Relaxed structures: Ga2PAs

In Ga2PAs, one Ga atom in 14 (next to 3 As and 1 P) was replaced by Al, Sn or Pb. All runs used one cell of 28 atoms, in which the atoms and the lattice relaxed.

Al substituting for Ga (next to 3 As and 1 P) in Ga2PAs (R3m), 1 in 14, relaxed in PBE (VASP):
{"group": "R3", "cell": {"a": 10.52, "c": 19.493}, "sites": [["Al", "3a", 0, 0, 0.0685], ["As", "3a", 0, 0, 0.4466], ["As", "9b", 0.0474, 0.2373, 0.1132], ["As", "9b", 0.1428, 0.7143, 0.4465], ["Ga", "3a", 0, 0, 0.574], ["Ga", "9b", 0.0475, 0.2382, 0.7355], ["Ga", "9b", 0.0476, 0.2381, 0.2407], ["Ga", "9b", 0.1428, 0.7144, 0.5739], ["Ga", "9b", 0.143, 0.7145, 0.0688], ["P", "3a", 0, 0, 0.9464], ["P", "9b", 0.0475, 0.2381, 0.6131], ["P", "9b", 0.1429, 0.7143, 0.9464]]}

Sn substituting for Ga (next to 3 As and 1 P) in Ga2PAs (R3m), 1 in 14, relaxed in PBE (VASP):
{"group": "R3", "cell": {"a": 10.617, "c": 19.706}, "sites": [["As", "3a", 0, 0, 0.4468], ["As", "9b", 0.0511, 0.2529, 0.1157], ["As", "9b", 0.1418, 0.7133, 0.4463], ["Ga", "3a", 0, 0, 0.5743], ["Ga", "9b", 0.0462, 0.2339, 0.7346], ["Ga", "9b", 0.048, 0.2391, 0.2432], ["Ga", "9b", 0.1402, 0.7154, 0.5733], ["Ga", "9b", 0.1422, 0.7097, 0.0673], ["P", "3a", 0, 0, 0.9397], ["P", "9b", 0.0479, 0.2374, 0.6134], ["P", "9b", 0.143, 0.7145, 0.9461], ["Sn", "3a", 0, 0, 0.0692]]}

Pb substituting for Ga (next to 3 As and 1 P) in Ga2PAs (R3m), 1 in 14, spin-polarized, relaxed in PBE (VASP):
{"group": "R3", "cell": {"a": 10.644, "c": 19.729}, "sites": [["As", "3a", 0, 0, 0.4468], ["As", "9b", 0.0539, 0.2628, 0.1175], ["As", "9b", 0.1391, 0.7109, 0.4457], ["Ga", "3a", 0, 0, 0.5747], ["Ga", "9b", 0.0436, 0.2326, 0.7359], ["Ga", "9b", 0.0491, 0.2414, 0.2432], ["Ga", "9b", 0.1402, 0.7152, 0.5721], ["Ga", "9b", 0.1432, 0.7093, 0.0673], ["P", "3a", 0, 0, 0.9332], ["P", "9b", 0.0488, 0.2376, 0.6145], ["P", "9b", 0.1437, 0.7153, 0.9457], ["Pb", "3a", 0, 0, 0.0692]]}
